Orthorhombic K2Mg2SbP from first principles

This crystal was modelled from KMgSb (P4/nmm) by replacing 50% of the Sb by P in an ordered pattern.

We optimised the atoms and lattice with plane-wave PBEsol in VASP, keeping the symmetry. We then ran the hybrid HSE06 (VASP) on the result.

Computing times, on virtual CPUs of a shared Intel Xeon server
Method | k-points | One run
PBEsol (VASP) | 4×4×4 | 2.8 min on 1 CPU
r2SCAN (VASP) | 4×4×4 | 4.7 min on 2 CPUs
HSE06 (VASP) | 2×2×2 | 4.6 min on 1 CPU
One run is the wall time to compute the 12-atom cell from scratch, at fixed geometry with those k-points, plus any analysis of its bands, orbitals and charges, which differs between methods.

The formation energy's elemental references include orthorhombic P. The thermal expansion is from quasi-harmonic theory to first order, for the perfect crystal. Against 85 measured crystals, PBEsol's mean coefficient was typically 8% off in insulators and 12% in metals, mostly too low, and one time in ten a quarter off or more. The phonons were computed in supercells, with k-meshes of their own. The learned potential's expansion is only a rough guide: typically 10% off PBEsol's, and at times a third or more.

The crystal is orthorhombic (Imma). Its primitive cell in fractional coordinates:
a, b, c = 6.574, 6.493, 9.182 Å; α, β, γ = 110.7°, 110.98°, 90°
Mg 0.9845 0 0
Mg 0.5155 0.5 0
Mg 0.9845 0.5 0
Mg 0.5155 0 0
K 0.0701 0.0701 0.6403
K 0.5764 0.5764 0.6528
K 0.4299 0.9299 0.3597
K 0.9236 0.4236 0.3472
P 0.837 0.837 0.1741
P 0.663 0.163 0.8259
Sb 0.3548 0.3548 0.2096
Sb 0.1452 0.6452 0.7904

At 0 K, PBEsol finds no imaginary vibration at the zone centre. Its PBEsol energy of mixing from KMgSb and KMgP in the P4/nmm structure is +18 meV/atom.

Property | Method and value
Band gap (eV) | PBEsol gives 1.44, HSE06 gives 2.26
Formation energy (eV/atom) | PBEsol gives −0.607
Volume per atom (Å³) | PBEsol gives 28.23
Mean linear thermal expansion coefficient at 300 K (10⁻⁶/K) | PBEsol gives 22.3

In PBEsol the gap is nearly direct in this ordered cell; the valence edge is mainly Sb p and P p.